Relaxed structures: La2I3Br3

Biaxial strain was applied to La2I3Br3 in the (11-20) plane. Positive strain is tensile. The atoms and the rest of the lattice relaxed, so that the only stress is the imposed one.

La2I3Br3 (P-6), -1% biaxial strain in the (11-20) plane, relaxed in PBEsol (VASP):
{"group": "Pm", "cell": {"a": 8.241, "b": 4.491, "c": 8.242, "beta": 118.96}, "sites": [["Br", "1a", 0.4104, 0, 0.0881], ["Br", "1a", 0.6754, 0, 0.5873], ["Br", "1a", 0.9135, 0, 0.3218], ["I", "1b", 0.0814, 0.5, 0.7275], ["I", "1b", 0.2752, 0.5, 0.3599], ["I", "1b", 0.6431, 0.5, 0.9146], ["La", "1a", 0.3339, 0, 0.669], ["La", "1b", 0.667, 0.5, 0.3317]]}

La2I3Br3 (P-6), -2% biaxial strain in the (11-20) plane, relaxed in PBEsol (VASP):
{"group": "Pm", "cell": {"a": 8.204, "b": 4.446, "c": 8.208, "beta": 117.85}, "sites": [["Br", "1b", 0.4091, 0.5, 0.0885], ["Br", "1b", 0.6746, 0.5, 0.5857], ["Br", "1b", 0.9144, 0.5, 0.3194], ["I", "1a", 0.0787, 0, 0.7288], ["I", "1a", 0.2771, 0, 0.3627], ["I", "1a", 0.6444, 0, 0.9134], ["La", "1a", 0.667, 0, 0.3294], ["La", "1b", 0.3348, 0.5, 0.672]]}

La2I3Br3 (P-6), -3% biaxial strain in the (11-20) plane, relaxed in PBEsol (VASP):
{"group": "Pm", "cell": {"a": 8.172, "b": 4.4, "c": 8.184, "beta": 116.56}, "sites": [["Br", "1b", 0.4074, 0.5, 0.0894], ["Br", "1b", 0.6739, 0.5, 0.5835], ["Br", "1b", 0.9139, 0.5, 0.3155], ["I", "1a", 0.0764, 0, 0.7296], ["I", "1a", 0.2791, 0, 0.3668], ["I", "1a", 0.6461, 0, 0.9125], ["La", "1a", 0.6662, 0, 0.3263], ["La", "1b", 0.337, 0.5, 0.6764]]}

La2I3Br3 (P-6), -3% biaxial strain in the (11-20) plane, other dimensions held, relaxed in PBEsol (VASP):
{"group": "Pm", "cell": {"a": 8.095, "b": 4.4, "c": 8.095, "beta": 118.48}, "sites": [["Br", "1a", 0.4098, 0, 0.3231], ["Br", "1a", 0.681, 0, 0.0835], ["Br", "1a", 0.9136, 0, 0.5939], ["I", "1b", 0.0838, 0.5, 0.3496], ["I", "1b", 0.2669, 0.5, 0.9223], ["I", "1b", 0.6457, 0.5, 0.7286], ["La", "1a", 0.33, 0, 0.6664], ["La", "1b", 0.6691, 0.5, 0.3327]]}
